Relaxed structures: GaAlO3

In GaAlO3, every Al atom was replaced by Sc or In. Each began in the structure of GaAlO3, and the atoms and the lattice relaxed within its symmetry.

GaAlO3 (R3m), relaxed in PBE (GPAW):
{"group": "R3m", "cell": {"a": 3.114, "c": 17.792}, "sites": [["Al", "3a", 0, 0, 0.3064], ["Ga", "3a", 0, 0, 0.8066], ["O", "3a", 0, 0, 0.1961], ["O", "3a", 0, 0, 0.4156], ["O", "3a", 0, 0, 0.9724]]}

GaAlO3 (R3m), relaxed in RPBE (SIESTA):
{"group": "R3m", "cell": {"a": 3.13, "c": 17.836}, "sites": [["Al", "3a", 0, 0, 0.6937], ["Ga", "3a", 0, 0, 0.1934], ["O", "3a", 0, 0, 0.0276], ["O", "3a", 0, 0, 0.5846], ["O", "3a", 0, 0, 0.8037]]}

GaScO3 (R3m), unstable to distortion according to a learned potential, relaxed in PBE (GPAW):
{"group": "R3m", "cell": {"a": 3.326, "c": 18.668}, "sites": [["Ga", "3a", 0, 0, 0.8073], ["O", "3a", 0, 0, 0.19], ["O", "3a", 0, 0, 0.4215], ["O", "3a", 0, 0, 0.971], ["Sc", "3a", 0, 0, 0.3071]]}

GaScO3 (R3m), unstable to distortion according to a learned potential, relaxed in RPBE (SIESTA):
{"group": "R3m", "cell": {"a": 3.361, "c": 18.864}, "sites": [["Ga", "3a", 0, 0, 0.8074], ["O", "3a", 0, 0, 0.1903], ["O", "3a", 0, 0, 0.4211], ["O", "3a", 0, 0, 0.9711], ["Sc", "3a", 0, 0, 0.3072]]}

GaInO3 (R3m), unstable to distortion according to a learned potential, relaxed in RPBE (SIESTA) (doubtful: it relaxed to a cell whose proportions differ from the given one's by over 8%):
{"group": "R3m", "cell": {"a": 3.321, "c": 21.525}, "sites": [["Ga", "3a", 0, 0, 0.8123], ["In", "3a", 0, 0, 0.3264], ["O", "3a", 0, 0, 0.1796], ["O", "3a", 0, 0, 0.423], ["O", "3a", 0, 0, 0.9557]]}

GaScO3 (R3m), held on the lattice of GaAlO3, relaxed in RPBE (SIESTA):
{"group": "R3m", "cell": {"a": 3.13, "c": 17.837}, "sites": [["Ga", "3a", 0, 0, 0.1875], ["O", "3a", 0, 0, 0.041], ["O", "3a", 0, 0, 0.5779], ["O", "3a", 0, 0, 0.8089], ["Sc", "3a", 0, 0, 0.6876]]}
